Pt3Sn2S2 (R-3m)

This crystal was built from Pd3Sn2S2 (R-3m) by replacing Pd by Pt.

We optimised the atoms and lattice with plane-wave r2SCAN in our DFT code, keeping the symmetry. For comparison we relaxed it with the hybrid HSE06 (our DFT code), PBEsol (our DFT code) and the machine-learned potential PET-OMat-S.

Computing times, on virtual CPUs of a shared AMD EPYC server
Method | k-points | One run
r2SCAN (our DFT code) | 7×7×7 | 58 s on 1 CPU
r2SCAN (VASP) | 7×7×7 | not given
PBEsol (our DFT code) | 7×7×7 | 29 s on 1 CPU
r2SCAN+D3(BJ) (our DFT code) | 7×7×7 | 30 s on 1 CPU
HSE06 (our DFT code) | 7×7×7 | 40 s on 8 CPUs
PET-OMat-S | n/a | under 1 s on 1 CPU
One run is the wall time to compute the 7-atom cell from scratch, at fixed geometry with those k-points, plus any analysis of its bands, orbitals and charges, which differs between methods.

A machine-learned potential finds that this structure, once disturbed, distorts and gains at least 10 meV per atom. The formation energy's elemental references include the S8 molecule.

data_Pt3Sn2S2
_symmetry_space_group_name_H-M 'R-3m'
_symmetry_Int_Tables_number 166
_cell_length_a 6.172
_cell_length_b 6.172
_cell_length_c 13.006
_cell_angle_alpha 90
_cell_angle_beta 90
_cell_angle_gamma 120
loop_
_atom_site_label
_atom_site_fract_x
_atom_site_fract_y
_atom_site_fract_z
S1 0 0 0.2802
Pt1 0 0.5 0.5
Sn1 0 0 0
Sn2 0 0 0.5

At 0 K, PBEsol finds it unstable against strain.

Property | Method and value
Formation energy (eV/atom) | r2SCAN gives −0.395, HSE06 gives −0.452, PBEsol gives −0.397, PET-OMat-S gives −0.385
Volume per atom (Å³) | r2SCAN gives 20.43, HSE06 gives 20.35, PBEsol gives 19.82, PET-OMat-S gives 20.83
Highest TO phonon at Γ (cm⁻¹) | PBEsol gives 387, PET-OMat-S gives 379

It has no band gap in r2SCAN. It has none in HSE06 either.